CuRuCo4Ni4 (P2/m)

CuRuCo4Ni4 was modelled from RuCo2Ni2 (R-3m; itself made from Ni by substitution) by replacing 50% of the Ru by Cu in an ordered pattern.

The geometry is from r2SCAN (our DFT code, 500 eV cutoff) under symmetry constraints. Values from the hybrid HSEsol (our DFT code) and PBEsol (our DFT code) follow a separate relaxation.

Computing times, on virtual CPUs of a shared AMD EPYC server
Method | k-points | One run
r2SCAN (our DFT code) | 12×7×3 | 96 s on 2 CPUs
PBEsol (our DFT code) | 12×7×3 | 2 min on 1 CPU
r2SCAN (our DFT code, second run) | 12×7×3 | 67 s on 2 CPUs
HSEsol (our DFT code) | 11×7×3 | 1.9 min on 12 CPUs
HSE06 (our DFT code) | 11×7×3 | 2.3 min on 12 CPUs
PBEsol+DMFT (w2dynamics) | 14×8×4 | not given
One run is the wall time to compute the 10-atom cell from scratch, at fixed geometry with those k-points, plus any analysis of its bands, orbitals and charges, which differs between methods. DMFT's k-points and times are for primitive cells, which can have fewer atoms, and one run covers its bands and all the iterations of its loop.

r2SCAN tends to overstate a metal's moments. HSEsol tends to make a metal's bands too wide and its moments too large, so a GGA is often nearer to measurement. HSEsol is HSE06's screened hybrid on PBEsol in place of PBE. The spins were started parallel, and another order may lie lower.

The crystal is monoclinic (P2/m). Its primitive cell in POSCAR format:
CuRuCo4Ni4
1.0
1.2411 -2.1497 0
-3.7708 -2.177 0.0052
1.2671 0.7316 -10.2519
Co Ni Cu Ru
4 4 1 1
Direct
0 0.1961 0.5996
0.5 0.6986 0.5945
0 0.8039 0.4004
0.5 0.3014 0.4055
0.5 0.0961 0.7941
0 0.5969 0.7923
0.5 0.9039 0.2059
0 0.4031 0.2077
0 0 0
0.5 0.5 0

At 0 K, r2SCAN finds no imaginary vibration at the zone centre. In r2SCAN it is unstable against its elements.

Property | Method and value
Formation energy (eV/atom) | r2SCAN gives 0.080, PBEsol gives 0.085
Spin moment per atom (μB) | r2SCAN gives 1.09, HSEsol gives 1.16, PBEsol gives 0.91
Volume per atom (Å³) | r2SCAN gives 11.08, HSEsol gives 11.27, PBEsol gives 10.86
Bulk modulus (GPa) | PBEsol gives 236

It has no band gap in r2SCAN, and the states at the Fermi level are mainly Ni d and Co d. It has none in HSEsol either. MS-PBEl in the program VASP has no result, as it failed a test of convergence. Dynamical mean-field theory (PBEsol+DMFT in w2dynamics; U = 7.3 eV and J = 0.88 eV on Co d; U = 8.5 eV and J = 0.93 eV on Ni d; U = 4.7 eV and J = 0.62 eV on Ru d) describes the paramagnet at 600 K. Such results depend on U and J. The paramagnet is a Fermi liquid. It has a mass enhancement of 2.3 and unscreened d moments of up to 0.9 μB.